Relaxed structures from a DFT study of Ir on Zr's site in ZrO2 (Pca21)

They can include metastable forms and reference structures, such as a clean host or a free molecule. Learned potentials proposed many of the starting structures, and made any amorphous part.

A periodic cell (IrO128Zr63, charge -1), relaxed in r2SCAN:
192
Lattice="0 10.1442 10.1948 0 10.1442 -10.1948 -10.5722 10.1442 0" pbc="T T T"
O -1.147 10.363 -8.99
O -3.862 15.017 -8.928
O -6.503 15.401 -8.916
O -9.128 20.068 -8.882
O -7.232 18.105 -8.376
O -1.959 13.069 -8.315
Zr -0.171 8.974 -7.674
Zr -2.776 11.328 -7.674
Zr -5.445 14.028 -7.652
Zr -8.097 16.402 -7.641
O -1.419 10.331 -6.389
O -4.077 15.028 -6.37
O -6.721 15.393 -6.366
O -9.349 20.081 -6.358
O -0.71 7.949 -5.812
O -3.341 12.321 -5.818
O -5.99 13.022 -5.815
O -8.639 17.39 -5.809
O -3.371 17.412 -5.843
O -6.007 18.093 -5.835
O -8.611 22.459 -5.764
O -0.707 13.059 -5.748
Zr -2.474 8.955 -5.111
Zr -5.118 11.321 -5.11
Zr -7.775 14.025 -5.09
Zr -2.49 14.022 -5.088
Zr -10.421 16.388 -5.082
Zr -5.13 16.402 -5.103
Zr -7.782 19.101 -5.106
Zr -10.405 21.476 -5.115
O -1.208 5.234 -3.793
O -3.861 9.946 -3.823
O -6.502 10.327 -3.825
O -1.222 10.331 -3.835
O -9.137 15.026 -3.81
O -3.863 15.032 -3.818
O -6.502 15.398 -3.82
O -1.216 15.386 -3.808
O -9.158 20.094 -3.817
O -3.869 20.083 -3.824
O -6.515 20.475 -3.823
O -9.147 25.173 -3.803
O -1.939 7.942 -3.276
O -4.58 12.329 -3.277
O -7.225 13.025 -3.256
O -9.869 17.402 -3.266
O -4.59 17.403 -3.276
O -7.234 18.096 -3.279
O -1.926 18.053 -3.342
O -9.883 22.464 -3.257
O -7.236 23.177 -3.258
O -1.955 13.028 -3.244
Zr -5.446 8.95 -2.56
Zr -0.17 8.958 -2.561
Zr -2.81 11.32 -2.556
Zr -5.449 14.028 -2.553
Zr -8.096 16.395 -2.557
Zr -2.801 16.403 -2.558
Zr -5.464 19.103 -2.552
Zr -8.105 21.469 -2.556
Zr -0.151 3.811 -2.488
Zr -2.792 6.229 -2.544
Zr -8.121 11.315 -2.548
Zr -0.169 14.024 -2.547
O -1.619 20.276 -1.414
O -1.419 5.213 -1.25
O -4.079 9.954 -1.274
O -6.715 10.32 -1.281
O -1.436 10.319 -1.28
O -9.341 15.037 -1.263
O -4.07 15.02 -1.268
O -6.704 15.412 -1.274
O -1.435 15.392 -1.265
O -9.377 20.096 -1.27
O -4.163 20.113 -1.261
O -6.757 20.469 -1.268
O -9.36 25.172 -1.262
O -0.636 2.823 -0.664
O -3.349 7.252 -0.73
O -5.995 7.948 -0.727
O -0.719 7.937 -0.732
O -8.57 12.346 -0.714
O -3.349 12.323 -0.719
O -5.98 13.039 -0.717
O -0.711 13.024 -0.714
O -8.647 17.403 -0.723
O -3.365 17.409 -0.747
O -6.013 18.088 -0.722
O -0.717 18.057 -0.723
O -8.644 22.479 -0.722
O -3.354 22.456 -0.716
O -6 23.172 -0.729
O -8.64 27.562 -0.729
Zr -2.429 3.82 0.012
Zr -5.117 6.236 -0.015
Zr -7.766 8.967 -0.019
Zr -2.49 8.954 -0.009
Zr -5.131 11.332 -0.007
Zr -2.488 14.028 -0.005
Zr -7.761 14.059 -0.001
Zr -10.414 16.39 -0.004
Zr -5.119 16.4 -0.014
Zr -7.779 19.095 -0.004
Zr -2.487 19.113 -0.011
Zr -10.415 21.47 -0.008
Zr -5.144 21.474 0.003
Zr -7.772 24.179 -0.005
Zr -10.415 26.543 0.002
Ir -10.101 11.4 0.265
O -1.223 5.281 1.291
O -3.864 9.957 1.273
O -6.502 10.336 1.271
O -1.222 10.328 1.263
O -9.157 15.012 1.296
O -3.859 15.033 1.28
O -6.504 15.411 1.282
O -1.221 15.406 1.287
O -9.149 20.101 1.274
O -3.845 20.107 1.279
O -6.501 20.462 1.279
O -9.142 25.165 1.29
O -4.583 7.259 1.811
O -1.942 7.955 1.815
O -4.587 12.338 1.825
O -7.239 13.039 1.832
O -1.94 13.025 1.825
O -9.86 17.405 1.818
O -4.568 17.41 1.815
O -7.222 18.096 1.836
O -1.932 18.116 1.847
O -9.867 22.473 1.825
O -4.577 22.471 1.833
O -7.214 23.158 1.811
O -9.865 27.544 1.831
O -9.942 12.31 2.087
Zr -2.817 6.248 2.531
Zr -5.453 8.958 2.535
Zr -0.169 8.957 2.531
Zr -2.811 11.326 2.54
Zr -5.449 14.037 2.549
Zr -0.163 14.028 2.549
Zr -5.438 19.104 2.547
Zr -8.089 21.47 2.541
Zr -0.188 3.936 2.589
Zr -8.083 11.342 2.567
Zr -8.098 16.404 2.558
Zr -2.8 16.402 2.552
O -1.446 5.271 3.845
O -4.078 9.96 3.818
O -6.712 10.329 3.823
O -1.429 10.324 3.801
O -4.071 15.029 3.826
O -6.715 15.404 3.831
O -1.431 15.396 3.84
O -9.352 20.093 3.817
O -4.058 20.095 3.82
O -6.706 20.474 3.821
O -9.366 25.167 3.836
O -9.362 15.045 3.856
O -0.708 7.951 4.343
O -3.352 12.328 4.375
O -5.997 13.026 4.37
O -0.712 13.012 4.362
O -8.637 17.408 4.385
O -3.354 17.402 4.372
O -5.989 18.096 4.373
O -8.63 22.474 4.357
Zr -2.479 8.953 5.083
Zr -5.129 11.325 5.093
Zr -7.768 14.038 5.112
Zr -2.47 14.019 5.111
Zr -10.425 16.425 5.131
Zr -5.12 16.398 5.098
Zr -7.763 19.109 5.092
Zr -10.411 21.457 5.077
O -1.214 10.33 6.334
O -3.855 15.024 6.371
O -6.502 15.401 6.375
O -9.147 20.087 6.372
O -4.602 12.333 6.91
O -1.935 13.01 6.935
O -9.869 17.407 6.938
O -4.573 17.392 6.926
O -7.217 18.093 6.917
O -9.848 22.477 6.877
Zr -2.818 11.304 7.645
Zr -5.445 14.031 7.641
Zr -8.101 16.407 7.648
Zr -0.187 9 7.679
O -4.066 15.016 8.915
O -6.715 15.403 8.926
O -9.411 20.157 8.926

A periodic cell (IrO128Zr63, charge +1, atomic moments summing to 1.8 μB), relaxed in r2SCAN:
192
Lattice="0 10.1442 10.1948 0 10.1442 -10.1948 -10.5722 10.1442 0" pbc="T T T"
O -1.112 10.386 -9.05
O -3.863 15.026 -8.918
O -6.504 15.405 -8.91
O -7.224 18.115 -8.376
O -1.94 13.063 -8.333
Zr -0.162 8.978 -7.68
Zr -2.792 11.347 -7.662
Zr -5.456 14.031 -7.638
Zr -8.089 16.393 -7.645
O -1.415 10.335 -6.415
O -4.073 15.03 -6.367
O -6.72 15.396 -6.362
O -9.33 20.093 -6.389
O -0.701 7.966 -5.846
O -3.352 12.326 -5.83
O -5.997 13.025 -5.813
O -0.708 13.035 -5.795
O -8.638 17.395 -5.821
O -3.367 17.414 -5.843
O -6.001 18.089 -5.83
O -8.628 22.48 -5.807
Zr -2.478 8.964 -5.119
Zr -5.122 11.322 -5.105
Zr -7.77 14.022 -5.098
Zr -2.489 14.02 -5.091
Zr -10.418 16.414 -5.111
Zr -5.128 16.397 -5.097
Zr -7.771 19.091 -5.099
Zr -10.406 21.467 -5.115
O -1.205 5.257 -3.81
O -3.865 9.944 -3.825
O -6.508 10.335 -3.815
O -1.223 10.324 -3.847
O -9.161 15.015 -3.815
O -3.863 15.023 -3.817
O -6.51 15.389 -3.818
O -1.216 15.376 -3.814
O -9.156 20.09 -3.829
O -3.862 20.08 -3.822
O -6.509 20.467 -3.814
O -9.144 25.167 -3.808
O -1.935 7.933 -3.298
O -4.582 12.326 -3.275
O -1.946 13.015 -3.264
O -9.862 17.392 -3.274
O -4.585 17.396 -3.276
O -1.921 18.049 -3.346
O -7.229 18.083 -3.279
O -9.875 22.462 -3.276
O -7.227 23.168 -3.271
O -7.237 13.023 -3.247
Zr -0.132 3.882 -2.604
Zr -0.173 8.949 -2.569
Zr -5.443 8.951 -2.562
Zr -8.094 11.311 -2.562
Zr -2.81 11.319 -2.556
Zr -5.446 14.024 -2.554
Zr -8.087 16.399 -2.561
Zr -2.802 16.392 -2.561
Zr -8.099 21.463 -2.555
Zr -2.788 6.239 -2.532
Zr -0.164 14.016 -2.549
Zr -5.456 19.1 -2.548
O -1.627 20.268 -1.423
O -1.409 5.095 -1.25
O -4.083 9.949 -1.269
O -6.741 10.3 -1.269
O -1.434 10.304 -1.286
O -4.072 15.013 -1.266
O -6.698 15.413 -1.271
O -1.434 15.385 -1.268
O -9.375 20.079 -1.271
O -4.162 20.123 -1.262
O -6.757 20.464 -1.262
O -9.358 25.176 -1.266
O -9.348 14.956 -1.25
O -0.731 7.892 -0.761
O -3.366 17.411 -0.759
O -8.648 27.589 -0.757
O -3.339 7.231 -0.719
O -5.986 7.948 -0.72
O -3.355 12.325 -0.723
O -6.014 13.016 -0.725
O -0.715 13.015 -0.721
O -8.641 17.368 -0.725
O -6.013 18.087 -0.724
O -0.725 18.052 -0.736
O -8.645 22.479 -0.731
O -3.323 22.468 -0.719
O -5.995 23.171 -0.729
O -0.612 2.599 -0.623
O -8.571 12.281 -0.608
Zr -5.128 6.238 -0.009
Zr -7.731 8.926 0.005
Zr -2.483 8.948 -0.01
Zr -5.12 11.326 0.002
Zr -2.486 14.028 -0.003
Zr -7.724 14.086 0.025
Zr -10.407 16.382 0.002
Zr -5.109 16.407 -0.017
Zr -7.776 19.087 -0.002
Zr -2.503 19.105 -0.025
Zr -10.408 21.465 -0.009
Zr -5.148 21.472 0.002
Zr -7.773 24.174 -0.004
Zr -10.416 26.539 -0.013
Zr -2.527 3.856 0.055
Ir -10.148 11.408 0.191
O -1.222 5.267 1.288
O -9.104 10.044 1.257
O -3.848 9.955 1.275
O -6.476 10.333 1.298
O -1.214 10.323 1.257
O -9.149 15.014 1.302
O -3.85 15.043 1.285
O -6.496 15.407 1.279
O -1.212 15.419 1.286
O -9.14 20.101 1.281
O -3.83 20.126 1.279
O -6.493 20.462 1.281
O -9.143 25.178 1.285
O -4.579 7.259 1.812
O -1.933 7.957 1.816
O -4.572 12.344 1.818
O -7.216 13.047 1.846
O -1.929 13.032 1.829
O -9.858 17.403 1.806
O -4.554 17.423 1.803
O -7.215 18.094 1.836
O -1.922 18.143 1.84
O -9.862 22.475 1.825
O -4.566 22.497 1.816
O -7.216 23.161 1.818
O -9.834 27.591 1.797
O -9.899 12.316 1.95
Zr -0.157 8.961 2.534
Zr -2.797 11.328 2.538
Zr -0.157 14.03 2.549
Zr -2.792 16.415 2.549
Zr -5.436 19.104 2.549
Zr -8.087 21.468 2.547
Zr -0.183 3.943 2.595
Zr -2.811 6.271 2.55
Zr -5.421 8.954 2.552
Zr -8.009 11.355 2.611
Zr -5.425 14.042 2.561
Zr -8.092 16.413 2.567
O -1.435 5.262 3.838
O -4.06 9.966 3.822
O -6.691 10.324 3.845
O -1.414 10.335 3.801
O -4.06 15.036 3.836
O -6.704 15.407 3.832
O -1.425 15.403 3.835
O -9.349 20.094 3.834
O -4.059 20.104 3.821
O -6.703 20.474 3.828
O -9.357 25.178 3.83
O -9.362 15.047 3.854
O -0.709 7.949 4.34
O -3.345 12.335 4.376
O -5.998 13.013 4.363
O -0.698 13.029 4.387
O -8.636 17.409 4.381
O -3.351 17.412 4.365
O -5.984 18.1 4.378
O -8.63 22.471 4.372
Zr -2.473 8.961 5.075
Zr -5.116 11.323 5.106
Zr -7.761 14.047 5.107
Zr -2.476 14.027 5.103
Zr -10.423 16.424 5.131
Zr -5.112 16.404 5.106
Zr -7.763 19.106 5.096
Zr -10.408 21.462 5.087
O -1.214 10.329 6.332
O -3.843 15.027 6.388
O -6.497 15.397 6.376
O -9.141 20.078 6.409
O -4.587 12.337 6.91
O -1.905 13.016 6.949
O -9.866 17.4 6.93
O -4.563 17.388 6.941
O -7.203 18.087 6.912
O -9.841 22.475 6.92
Zr -2.815 11.306 7.635
Zr -5.45 14.027 7.643
Zr -8.099 16.4 7.636
Zr -0.216 8.969 7.663
O -4.076 15.016 8.933
O -6.721 15.406 8.928
O -9.488 20.224 8.959

A periodic cell (IrO128Zr63, charge +3, atomic moments summing to 1.8 μB), relaxed in r2SCAN:
192
Lattice="0 10.1442 10.1948 0 10.1442 -10.1948 -10.5722 10.1442 0" pbc="T T T"
O -1.121 10.389 -8.986
O -9.178 20.142 -8.983
O -3.868 15.032 -8.896
O -6.505 15.401 -8.904
O -7.23 18.112 -8.362
O -1.932 13.045 -8.334
Zr -0.15 8.924 -7.626
Zr -2.82 11.36 -7.61
Zr -5.457 14.03 -7.628
Zr -8.086 16.378 -7.643
O -1.424 10.316 -6.406
O -4.066 15.029 -6.353
O -6.711 15.4 -6.357
O -9.334 20.098 -6.405
O -0.719 13 -5.856
O -8.676 22.505 -5.922
O -0.701 7.953 -5.831
O -3.367 12.334 -5.815
O -6.003 13.019 -5.814
O -8.64 17.404 -5.829
O -3.346 17.404 -5.809
O -5.985 18.09 -5.817
Zr -2.488 8.959 -5.101
Zr -5.134 11.318 -5.088
Zr -7.764 14.024 -5.105
Zr -2.482 14.027 -5.089
Zr -10.403 16.402 -5.106
Zr -5.122 16.391 -5.084
Zr -7.754 19.083 -5.09
Zr -10.408 21.459 -5.108
O -1.202 5.266 -3.815
O -3.862 9.945 -3.811
O -6.508 10.33 -3.806
O -1.215 10.32 -3.834
O -9.152 15.018 -3.816
O -3.859 15.013 -3.805
O -6.503 15.386 -3.808
O -1.217 15.393 -3.817
O -9.14 20.093 -3.835
O -3.851 20.102 -3.81
O -6.489 20.458 -3.813
O -9.138 25.159 -3.819
O -1.927 7.933 -3.283
O -4.583 12.323 -3.262
O -7.231 13.019 -3.263
O -1.926 13.009 -3.281
O -9.847 17.391 -3.267
O -4.562 17.395 -3.261
O -7.202 18.082 -3.27
O -9.842 22.475 -3.308
O -7.197 23.141 -3.293
O -1.931 18.102 -3.24
Zr -0.118 3.916 -2.619
Zr -5.438 8.944 -2.557
Zr -0.161 8.948 -2.558
Zr -8.061 11.328 -2.568
Zr -2.786 6.24 -2.525
Zr -2.803 11.318 -2.545
Zr -5.443 14.023 -2.542
Zr -0.154 14.012 -2.55
Zr -8.075 16.4 -2.546
Zr -2.804 16.376 -2.541
Zr -5.426 19.098 -2.544
Zr -8.079 21.453 -2.549
O -1.402 5.097 -1.252
O -4.075 9.941 -1.259
O -6.747 10.288 -1.264
O -1.423 10.306 -1.269
O -4.071 15.019 -1.257
O -6.704 15.394 -1.258
O -1.42 15.392 -1.262
O -9.344 20.075 -1.266
O -3.998 20.093 -1.267
O -6.683 20.466 -1.262
O -9.348 25.172 -1.268
O -9.347 14.948 -1.248
O -8.661 27.591 -0.771
O -3.329 7.225 -0.701
O -5.979 7.935 -0.716
O -0.721 7.895 -0.749
O -8.713 12.239 -0.657
O -3.372 12.334 -0.724
O -6.077 12.971 -0.743
O -0.71 13.007 -0.726
O -8.624 17.363 -0.706
O -3.339 17.397 -0.709
O -5.98 18.095 -0.721
O -0.715 18.101 -0.729
O -8.631 22.468 -0.735
O -3.292 22.48 -0.72
O -5.969 23.153 -0.715
O -0.658 2.649 -0.572
Zr -5.122 6.236 0.003
Zr -7.707 8.898 0.017
Zr -2.475 8.947 0.006
Ir -10.336 11.279 0.043
Zr -5.118 11.315 0.004
Zr -2.477 14.022 0.008
Zr -7.749 14.057 0.022
Zr -10.399 16.384 0.007
Zr -5.119 16.397 0.008
Zr -7.753 19.091 0.005
Zr -2.471 19.082 0.001
Zr -10.4 21.458 0.003
Zr -5.105 21.453 0.009
Zr -7.763 24.155 0.004
Zr -10.409 26.524 -0.012
Zr -2.543 3.9 0.067
O -1.226 5.262 1.29
O -3.849 9.952 1.287
O -6.491 10.317 1.293
O -1.204 10.318 1.286
O -9.162 14.994 1.303
O -3.858 15.027 1.292
O -6.514 15.373 1.275
O -1.213 15.416 1.286
O -9.129 20.091 1.297
O -3.807 20.121 1.293
O -6.475 20.462 1.285
O -9.146 25.175 1.274
O -9.91 12.274 1.645
O -4.579 7.256 1.831
O -1.928 7.958 1.842
O -4.583 12.33 1.822
O -7.253 13.006 1.821
O -1.93 13.027 1.835
O -9.865 17.392 1.824
O -4.564 17.407 1.823
O -7.207 18.083 1.829
O -1.929 18.15 1.831
O -9.857 22.473 1.83
O -4.564 22.498 1.811
O -7.219 23.165 1.837
O -9.844 27.563 1.803
Zr -0.158 14.024 2.548
Zr -2.802 16.402 2.549
Zr -0.188 3.932 2.572
Zr -2.809 6.28 2.568
Zr -5.419 8.952 2.563
Zr -0.149 8.956 2.565
Zr -8.026 11.298 2.568
Zr -2.794 11.324 2.551
Zr -5.437 14.025 2.561
Zr -8.091 16.4 2.56
Zr -5.435 19.096 2.563
Zr -8.086 21.465 2.564
O -1.412 5.245 3.822
O -4.06 9.958 3.839
O -6.701 10.325 3.838
O -1.419 10.336 3.845
O -9.363 15.03 3.837
O -4.062 15.028 3.834
O -6.711 15.39 3.831
O -1.423 15.401 3.833
O -4.073 20.109 3.838
O -6.712 20.461 3.838
O -9.347 25.171 3.826
O -9.356 20.095 3.868
O -0.711 7.95 4.394
O -3.345 12.336 4.384
O -6.004 13.003 4.362
O -0.695 13.028 4.399
O -8.637 17.401 4.372
O -3.349 17.407 4.367
O -5.991 18.091 4.385
O -8.638 22.464 4.398
Zr -2.478 8.966 5.101
Zr -5.112 11.324 5.11
Zr -7.765 14.024 5.091
Zr -2.476 14.034 5.098
Zr -10.407 16.394 5.101
Zr -5.115 16.397 5.109
Zr -7.762 19.088 5.107
Zr -10.411 21.473 5.119
O -1.218 10.318 6.411
O -3.84 15.018 6.395
O -6.495 15.385 6.378
O -9.135 20.068 6.453
O -4.537 12.333 6.935
O -9.855 17.388 6.915
O -4.555 17.385 6.942
O -7.2 18.076 6.92
O -1.882 13.022 6.954
O -9.841 22.473 6.951
Zr -0.178 8.905 7.632
Zr -2.796 11.347 7.635
Zr -8.078 16.377 7.632
Zr -5.445 14.026 7.65
O -4.071 15.012 8.948
O -6.713 15.39 8.932
O -1.292 10.409 8.985
O -9.436 20.166 9.005

A periodic cell (IrO128Zr63, charge -3), relaxed in r2SCAN:
192
Lattice="0 10.1442 10.1948 0 10.1442 -10.1948 -10.5722 10.1442 0" pbc="T T T"
O -1.348 10.282 -8.885
O -3.887 15.033 -8.913
O -6.506 15.393 -8.916
O -9.069 19.997 -8.824
O -1.976 13.076 -8.312
O -7.179 18.048 -8.349
Zr -0.15 9.051 -7.727
Zr -2.775 11.301 -7.707
Zr -5.47 14.019 -7.642
Zr -8.107 16.391 -7.632
O -1.4 10.369 -6.362
O -4.092 15.034 -6.369
O -6.762 15.36 -6.349
O -9.349 20.076 -6.331
O -0.71 7.969 -5.833
O -3.34 12.329 -5.812
O -6.009 13.009 -5.821
O -8.631 17.405 -5.815
O -3.362 17.41 -5.83
O -5.995 18.094 -5.817
O -0.697 13.104 -5.688
O -8.544 22.414 -5.628
Zr -2.452 8.968 -5.13
Zr -5.112 11.325 -5.126
Zr -2.497 14.034 -5.095
Zr -10.418 16.419 -5.094
Zr -5.15 16.386 -5.102
Zr -7.779 19.117 -5.117
Zr -10.388 21.502 -5.128
Zr -7.852 13.953 -5.033
O -6.501 10.315 -3.861
O -1.197 5.234 -3.828
O -3.856 9.953 -3.84
O -1.216 10.352 -3.833
O -3.857 15.048 -3.816
O -9.096 15.143 -3.826
O -6.486 15.397 -3.807
O -1.221 15.431 -3.812
O -9.153 20.106 -3.816
O -3.867 20.103 -3.843
O -6.507 20.495 -3.835
O -9.147 25.189 -3.805
O -1.933 7.958 -3.288
O -4.569 12.329 -3.288
O -7.162 13.011 -3.262
O -9.867 17.442 -3.266
O -4.585 17.415 -3.278
O -7.225 18.121 -3.277
O -1.935 18.113 -3.307
O -1.964 13.061 -3.232
O -9.89 22.472 -3.222
O -7.223 23.21 -3.232
Zr -2.79 6.252 -2.566
Zr -5.451 8.975 -2.57
Zr -0.163 8.98 -2.57
Zr -2.805 11.329 -2.575
Zr -5.437 14.03 -2.558
Zr -0.172 14.049 -2.557
Zr -8.079 16.419 -2.553
Zr -2.801 16.43 -2.553
Zr -5.449 19.12 -2.571
Zr -8.099 21.49 -2.578
Zr -0.144 3.779 -2.518
Zr -8.146 11.333 -2.546
O -1.429 5.296 -1.277
O -4.052 9.952 -1.289
O -1.429 10.337 -1.289
O -6.666 10.376 -1.293
O -9.346 15.033 -1.286
O -4.066 15.032 -1.275
O -6.703 15.411 -1.271
O -1.433 15.415 -1.274
O -9.353 20.103 -1.291
O -4.104 20.118 -1.292
O -1.543 20.421 -1.314
O -6.727 20.481 -1.295
O -9.368 25.17 -1.266
Ir -10.394 11.392 -0.996
O -8.632 12.371 -0.77
O -0.742 2.996 -0.693
O -3.349 7.262 -0.735
O -5.983 7.958 -0.747
O -0.702 7.967 -0.72
O -3.357 12.332 -0.738
O -5.987 13.048 -0.705
O -0.715 13.035 -0.732
O -8.647 17.4 -0.714
O -3.365 17.406 -0.73
O -6.004 18.097 -0.74
O -0.708 18.098 -0.739
O -8.629 22.473 -0.725
O -3.352 22.486 -0.739
O -5.989 23.181 -0.743
O -8.596 27.489 -0.669
Zr -2.48 3.897 0.012
Zr -5.132 6.261 -0.006
Zr -7.755 8.977 0.024
Zr -2.483 8.958 -0.021
Zr -5.127 11.324 -0.024
Zr -7.771 14.041 -0.003
Zr -2.486 14.039 -0.026
Zr -10.432 16.378 -0.025
Zr -5.121 16.402 -0.016
Zr -7.772 19.099 -0.032
Zr -2.478 19.118 0.032
Zr -10.417 21.475 -0.039
Zr -5.131 21.479 -0.024
Zr -7.767 24.188 -0.022
Zr -10.404 26.573 0.013
O -1.218 10.331 1.247
O -9.168 20.074 1.236
O -6.52 20.46 1.24
O -1.247 5.291 1.269
O -3.851 9.965 1.261
O -6.476 10.31 1.258
O -9.174 14.997 1.278
O -3.872 15.021 1.269
O -6.521 15.411 1.273
O -1.218 15.382 1.266
O -3.927 20.077 1.253
O -9.14 25.151 1.288
O -4.563 7.272 1.805
O -1.946 7.96 1.818
O -4.59 12.329 1.83
O -7.235 13.022 1.815
O -1.949 13.02 1.785
O -9.875 17.383 1.822
O -4.591 17.393 1.825
O -1.92 18.042 1.801
O -7.234 18.092 1.815
O -9.876 22.467 1.767
O -4.583 22.47 1.811
O -7.202 23.146 1.762
O -9.877 27.536 1.838
O -9.884 12.292 2.295
Zr -2.811 6.248 2.538
Zr -0.172 8.948 2.51
Zr -5.45 8.956 2.54
Zr -8.149 11.311 2.536
Zr -2.803 11.336 2.527
Zr -5.467 14.026 2.534
Zr -0.159 14.025 2.522
Zr -8.109 16.388 2.539
Zr -2.804 16.39 2.535
Zr -5.457 19.105 2.522
Zr -8.089 21.452 2.467
Zr -0.186 3.864 2.578
O -1.441 5.275 3.836
O -4.069 9.959 3.81
O -6.706 10.325 3.81
O -1.431 10.31 3.776
O -9.349 15.027 3.845
O -4.077 15.023 3.82
O -6.712 15.412 3.817
O -1.44 15.404 3.815
O -9.346 20.084 3.776
O -4.048 20.092 3.799
O -6.709 20.469 3.787
O -9.406 25.166 3.843
O -8.625 22.486 4.181
O -0.761 12.992 4.273
O -0.705 7.954 4.353
O -3.356 12.331 4.363
O -5.982 13.048 4.376
O -8.633 17.409 4.364
O -3.351 17.406 4.365
O -5.995 18.105 4.365
Zr -10.385 21.48 5.011
Zr -2.477 8.963 5.07
Zr -5.131 11.33 5.066
Zr -7.764 14.043 5.111
Zr -2.47 14.038 5.076
Zr -10.409 16.414 5.107
Zr -5.121 16.408 5.083
Zr -7.77 19.119 5.078
O -1.224 10.378 6.312
O -9.175 20.159 6.319
O -3.85 15.033 6.365
O -6.497 15.418 6.37
O -9.64 22.757 6.489
O -4.584 12.345 6.901
O -1.915 13.021 6.884
O -9.852 17.442 6.916
O -4.579 17.409 6.913
O -7.225 18.109 6.909
Zr -2.807 11.338 7.611
Zr -5.44 14.047 7.636
Zr -0.176 9.034 7.653
Zr -8.106 16.431 7.66
O -4.067 15.04 8.919
O -6.703 15.409 8.915
O -9.191 19.882 8.891
